Relaxed structures: Zn2V2O7

In Zn2V2O7, a fraction x of the Zn atoms was replaced by Hg. Every composition used one cell of 22 atoms with 4 of these sites, and the atoms and the lattice relaxed.

Zn3HgV4O14 (C2), unstable to distortion according to a learned potential, relaxed in PBEsol (VASP):
{"group": "C2", "cell": {"a": 10.496, "b": 8.635, "c": 6.703, "beta": 113.44}, "sites": [["Hg", "2b", 0, 0.8042, 0.5], ["O", "4c", 0.0962, 0.6623, 0.3308], ["O", "4c", 0.1042, 0.3294, 0.3781], ["O", "4c", 0.1056, 0.1578, 0.8883], ["O", "4c", 0.1205, 0.8374, 0.9326], ["O", "4c", 0.1405, 0.0107, 0.5482], ["O", "4c", 0.1407, 0.4876, 0.0599], ["O", "4c", 0.2224, 0.5234, 0.7186], ["V", "4c", 0.1932, 0.5002, 0.4434], ["V", "4c", 0.211, 0.0026, 0.9974], ["Zn", "2a", 0, 0.3047, 0], ["Zn", "2a", 0, 0.6806, 0], ["Zn", "2b", 0, 0.1878, 0.5]]}

ZnHgV2O7 (C2), relaxed in r2SCAN (VASP):
{"group": "C2", "cell": {"a": 7.074, "b": 8.584, "c": 4.947, "beta": 103.72}, "sites": [["Hg", "2a", 0, 0.2823, 0], ["O", "2b", 0, 0.0666, 0.5], ["O", "4c", 0.109, 0.4925, 0.2815], ["O", "4c", 0.1805, 0.8365, 0.2444], ["O", "4c", 0.2302, 0.6515, 0.8027], ["V", "4c", 0.2185, 0.0066, 0.4127], ["Zn", "2a", 0, 0.6769, 0]]}

ZnHgV2O7 (C2), relaxed in PBEsol (VASP):
{"group": "C2", "cell": {"a": 7.033, "b": 8.574, "c": 4.955, "beta": 104.0}, "sites": [["Hg", "2a", 0, 0.2841, 0], ["O", "2b", 0, 0.0626, 0.5], ["O", "4c", 0.1061, 0.493, 0.2818], ["O", "4c", 0.1818, 0.836, 0.2441], ["O", "4c", 0.2313, 0.6524, 0.8039], ["V", "4c", 0.2194, 0.0065, 0.4115], ["Zn", "2a", 0, 0.6777, 0]]}

ZnHg3V4O14 (C2), unstable to distortion according to a learned potential, relaxed in PBEsol (VASP):
{"group": "C2", "cell": {"a": 10.638, "b": 8.967, "c": 7.121, "beta": 115.33}, "sites": [["Hg", "2a", 0, 0.3168, 0], ["Hg", "2a", 0, 0.7153, 0], ["Hg", "2b", 0, 0.1967, 0.5], ["O", "4c", 0.0976, 0.3631, 0.371], ["O", "4c", 0.1026, 0.1465, 0.8824], ["O", "4c", 0.104, 0.8341, 0.8314], ["O", "4c", 0.1294, 0.6679, 0.4493], ["O", "4c", 0.1404, 0.9958, 0.5303], ["O", "4c", 0.1474, 0.5153, 0.0518], ["O", "4c", 0.2365, 0.963, 0.2252], ["V", "4c", 0.1979, 0.9902, 0.9631], ["V", "4c", 0.2096, 0.5018, 0.5058], ["Zn", "2b", 0, 0.8156, 0.5]]}

Hg2V2O7 (C2/m), relaxed in PBEsol (VASP):
{"group": "C2/m", "cell": {"a": 7.212, "b": 9.115, "c": 5.049, "beta": 103.84}, "sites": [["Hg", "4g", 0, 0.3036, 0], ["O", "2c", 0, 0, 0.5], ["O", "4i", 0.1058, 0.5, 0.2899], ["O", "8j", 0.2328, 0.1542, 0.2249], ["V", "4i", 0.2217, 0, 0.4113]]}
